Magnetic moments of CaNiBi (Pnma)

The starting structure is that of CaPtSb (Pnma), with Pt replaced by Ni, and Sb replaced by Bi.

Method
VASP relaxed the atoms and the lattice in PBE, with PBE PAW potentials (Ca_pv, Ni_pv, Bi), a 520 eV cutoff, Gaussian smearing of 0.1 eV and 4×6×4 k-points along the computed cell's own vectors. The spins are collinear and spin–orbit coupling is left out, so no moment has an orbital part. An atom's moment is the part within a sphere round it, so the atoms' moments needn't add up to the cell's.

Computing times, on virtual CPUs of a shared server
Method | k-points | Work | Runs | Total CPU time
PBE (VASP) | 4×6×4 | 1 cell of 12 atoms, relaxed | 5 | 6.1 h
A total includes any relaxation, mostly from another method's geometry, and further runs for band edges, spin states, other properties or references, whose cells and meshes can differ.

The PBE formation energy is against the pure elements, each relaxed by the same method, and has no fitted corrections. In a test on known compounds, such values lay typically 0.05 eV per atom from measured enthalpies, and over 0.18 in one case of ten. It doesn't show whether the crystal is stable against other compounds.

Structure
The crystal is orthorhombic, Pnma (No. 62), with a = 7.459 Å, b = 4.609 Å, c = 7.852 Å. These and the sites are of the conventional cell, and the computed one has 12 atoms.

Element | Site | Position | Spin moment in PBE (μB)
Ca | 4c | 0.0116, 1/4, 0.2997 | 0.00
Ni | 4c | 0.1862, 3/4, 0.0807 | 0.00
Bi | 4c | 0.1927, 1/4, 0.9077 | 0.00

Results
Net spin moment of the 12-atom cell: PBE gives 0.00 μB
Formation energy: PBE gives −0.460 eV/atom
Volume: PBE gives 22.50 Å³ per atom

In PBE the state given has no atom with a moment of 0.1 μB or more, and no gap or one of under 0.1 eV. Its spins started with sizes of 1.5 μB on Ni. The crystal was first relaxed from a start with parallel spins, and two other patterns of signs were then tried at that geometry. Both ended with much the same moments as the first. An order that wasn't tried may lie lower. The relaxation kept the symmetry of the atoms and their starting spins. Any distortions of under 0.02 Å were then averaged out.